Relaxed structures: MoSe2

The amount of In in MoSe2 was varied, by putting it in place of one Mo atom in cells of 24 and 12 atoms. In each cell the atoms and the lattice relaxed.

In substituting for Mo in MoSe2 (P63/mmc), 12.5% In, relaxed in r2SCAN+D3(BJ) (VASP):
{"group": "P-6m2", "cell": {"a": 6.747, "c": 12.872}, "sites": [["In", "1b", 0, 0, 0.5], ["Mo", "1c", "1/3", "2/3", 0], ["Mo", "3j", 0.3335, 0.1667, 0], ["Mo", "3k", 0.5034, 0.0068, 0.5], ["Se", "2g", 0, 0, 0.1269], ["Se", "2h", "1/3", "2/3", 0.3756], ["Se", "6n", 0, 0.5, 0.1269], ["Se", "6n", 0.3509, 0.1755, 0.3675]]}

In substituting for Mo in MoSe2 (P63/mmc), 12.5% In, relaxed in rev-vdW-DF2 (VASP):
{"group": "P-6m2", "cell": {"a": 6.713, "c": 12.961}, "sites": [["In", "1b", 0, 0, 0.5], ["Mo", "1c", "1/3", "2/3", 0], ["Mo", "3j", 0.3335, 0.1668, 0], ["Mo", "3k", 0.5021, 0.0042, 0.5], ["Se", "2g", 0, 0, 0.1279], ["Se", "2h", "1/3", "2/3", 0.3745], ["Se", "6n", 0.0002, 0.5001, 0.128], ["Se", "6n", 0.3535, 0.1768, 0.3649]]}

In substituting for Mo in MoSe2 (P63/mmc), 25% In, relaxed in r2SCAN+D3(BJ) (VASP):
12
Lattice="3.3785 0 0 -1.6893 2.9259 0 0 0 26.1352" pbc="T T T"
Se 1.689 0.975 1.526
Mo 0 1.951 3.157
Se 1.689 0.975 4.79
Se 0 1.951 7.947
In 1.689 0.975 9.801
Se 0 1.951 11.655
Se 1.689 0.975 14.812
Mo 0 1.951 16.444
Se 1.689 0.975 18.075
Se 0 1.951 21.237
Mo 1.689 0.975 22.868
Se 0 1.951 24.5

In substituting for Mo in MoSe2 (P63/mmc), 25% In, relaxed in rev-vdW-DF2 (VASP):
12
Lattice="3.3806 0 0 -1.6903 2.9277 0 0 0 26.1069" pbc="T T T"
Se 1.69 0.976 1.516
Mo 0 1.952 3.166
Se 1.69 0.976 4.816
Se 0 1.952 7.904
In 1.69 0.976 9.79
Se 0 1.952 11.677
Se 1.69 0.976 14.764
Mo 0 1.952 16.414
Se 1.69 0.976 18.064
Se 0 1.952 21.193
Mo 1.69 0.976 22.844
Se 0 1.952 24.494

In substituting for Mo in MoSe2 (P63/mmc), 25% In, relaxed in LDA (GPAW):
12
Lattice="3.3199 0 0 -1.66 2.8751 0 0 0 25.4094" pbc="T T T"
Se 1.66 0.958 1.471
Mo 0 1.917 3.1
Se 1.66 0.958 4.729
Se 0 1.917 7.673
In 1.66 0.958 9.529
Se 0 1.917 11.384
Se 1.66 0.958 14.328
Mo 0 1.917 15.957
Se 1.66 0.958 17.586
Se 0 1.917 20.604
Mo 1.66 0.958 22.233
Se 0 1.917 23.862
